AuCuI2 (R3m)

The starting structure is that of CuI (F-43m), with half of the Cu replaced by Au in one ordered arrangement.

We optimised the atoms and lattice with plane-wave PBEsol in GPAW, keeping the symmetry. We then ran the hybrid HSE06 (VASP) on the result. For comparison we relaxed it with the machine-learned potential PET-OMat-S.

Computing times, on virtual CPUs of a shared server
Method | k-points | One run
PBEsol (GPAW) | 8×8×8 | 1.9 min on 2 CPUs
HSE06 (VASP) | 4×4×4 | not given
PET-OMat-S | n/a | under 1 s on 1 CPU
One run is the wall time to compute the 4-atom cell from scratch, at fixed geometry with those k-points, plus any analysis of its bands, orbitals and charges, which differs between methods.

Spin-orbit coupling is left out of the properties listed below, though the crystal holds I. The formation energy's elemental references include the I2 molecule.

The crystal is trigonal, R3m (No. 160, hexagonal axes), with a = 4.350 Å, c = 21.751 Å. Its sites are Cu 3a (0, 0, 0.1265); I 3a (0, 0, 0.0080), 3a (0, 0, 0.4953); Au 3a (0, 0, 0.6202). Cu has 4 I at 2.58 to 2.63 Å; Au has 4 I at 2.72 to 2.78 Å.

Property | PBEsol | HSE06 | PET-OMat-S
Band gap (eV) | 0.26 | 1.51 | n/a
Formation energy (eV/atom) | −0.144 | n/a | −0.132
Volume per atom (Å³) | 29.70 | n/a | 31.21
Bulk modulus (GPa) | 45 | n/a | 35
Shear modulus (GPa) | 9 | n/a | 10
Debye temperature from elasticity (K) | 124 | n/a | 129
Highest TO phonon at Γ (cm⁻¹) | 151 | n/a | 138

The PBEsol gap is so narrow that the bands may be crossed or inverted.

At 0 K, PBEsol finds no imaginary vibration at the zone centre.